Relaxed structures: WPt4Pd

In WPt4Pd, a fraction x of the W atoms was replaced by Cr. Every composition used one cell of 12 atoms with 2 of these sites, and the atoms and the lattice relaxed.

WPt4Pd (Pmmm), relaxed in r2SCAN:
{"group": "Pmmm", "cell": {"a": 2.761, "b": 3.983, "c": 8.294}, "sites": [["Pd", "1h", 0.5, 0.5, 0.5], ["Pt", "2q", 0, 0, 0.3276], ["Pt", "2t", 0.5, 0.5, 0.1616], ["W", "1a", 0, 0, 0]]}

WPt4Pd (Pmmm), relaxed in PBEsol:
{"group": "Pmmm", "cell": {"a": 2.748, "b": 3.959, "c": 8.243}, "sites": [["Pd", "1h", 0.5, 0.5, 0.5], ["Pt", "2q", 0, 0, 0.3288], ["Pt", "2t", 0.5, 0.5, 0.1621], ["W", "1a", 0, 0, 0]]}

WPt4Pd (Pmmm), relaxed in r2SCAN+rVV10:
{"group": "Pmmm", "cell": {"a": 2.751, "b": 3.969, "c": 8.26}, "sites": [["Pd", "1h", 0.5, 0.5, 0.5], ["Pt", "2q", 0, 0, 0.3282], ["Pt", "2t", 0.5, 0.5, 0.1619], ["W", "1a", 0, 0, 0]]}

WPt4Pd (Pmmm), relaxed in HSE06:
{"group": "Pmmm", "cell": {"a": 2.752, "b": 3.975, "c": 8.266}, "sites": [["Pd", "1h", 0.5, 0.5, 0.5], ["Pt", "2q", 0, 0, 0.3264], ["Pt", "2t", 0.5, 0.5, 0.1613], ["W", "1a", 0, 0, 0]]}

CrWPt8Pd2 (Fmmm), spin-polarized, relaxed in PBEsol:
{"group": "Fmmm", "cell": {"a": 5.457, "b": 7.822, "c": 16.505}, "sites": [["Cr", "4a", 0, 0, 0], ["Pd", "8f", 0.25, 0.25, 0.25], ["Pt", "8i", 0, 0, 0.1637], ["Pt", "8i", 0, 0, 0.3353], ["Pt", "16j", 0.25, 0.25, 0.0802], ["W", "4b", 0, 0, 0.5]]}

CrWPt8Pd2 (Fmmm), spin-polarized, relaxed in r2SCAN+rVV10:
{"group": "Fmmm", "cell": {"a": 5.483, "b": 7.844, "c": 16.588}, "sites": [["Cr", "4a", 0, 0, 0], ["Pd", "8f", 0.25, 0.25, 0.25], ["Pt", "8i", 0, 0, 0.1656], ["Pt", "8i", 0, 0, 0.3357], ["Pt", "16j", 0.25, 0.25, 0.0805], ["W", "4b", 0, 0, 0.5]]}

CrWPt8Pd2 (Fmmm), spin-polarized, relaxed in HSE06:
{"group": "Fmmm", "cell": {"a": 5.505, "b": 7.864, "c": 16.644}, "sites": [["Cr", "4a", 0, 0, 0], ["Pd", "8f", 0.25, 0.25, 0.25], ["Pt", "8i", 0, 0, 0.1673], ["Pt", "8i", 0, 0, 0.3368], ["Pt", "16j", 0.25, 0.25, 0.0805], ["W", "4b", 0, 0, 0.5]]}

CrPt4Pd (Pmmm), spin-polarized, relaxed in r2SCAN:
{"group": "Pmmm", "cell": {"a": 2.78, "b": 3.872, "c": 8.327}, "sites": [["Cr", "1a", 0, 0, 0], ["Pd", "1h", 0.5, 0.5, 0.5], ["Pt", "2q", 0, 0, 0.3297], ["Pt", "2t", 0.5, 0.5, 0.1603]]}

CrPt4Pd (Pmmm), spin-polarized, relaxed in PBEsol:
{"group": "Pmmm", "cell": {"a": 2.718, "b": 3.845, "c": 8.256}, "sites": [["Cr", "1a", 0, 0, 0], ["Pd", "1h", 0.5, 0.5, 0.5], ["Pt", "2q", 0, 0, 0.3274], ["Pt", "2t", 0.5, 0.5, 0.1578]]}

CrPt4Pd (Pmmm), spin-polarized, relaxed in r2SCAN+rVV10:
{"group": "Pmmm", "cell": {"a": 2.768, "b": 3.856, "c": 8.292}, "sites": [["Cr", "1a", 0, 0, 0], ["Pd", "1h", 0.5, 0.5, 0.5], ["Pt", "2q", 0, 0, 0.3298], ["Pt", "2t", 0.5, 0.5, 0.1603]]}

CrPt4Pd (Pmmm), spin-polarized, relaxed in HSE06:
{"group": "Pmmm", "cell": {"a": 2.773, "b": 3.836, "c": 8.454}, "sites": [["Cr", "1a", 0, 0, 0], ["Pd", "1h", 0.5, 0.5, 0.5], ["Pt", "2q", 0, 0, 0.3322], ["Pt", "2t", 0.5, 0.5, 0.1609]]}
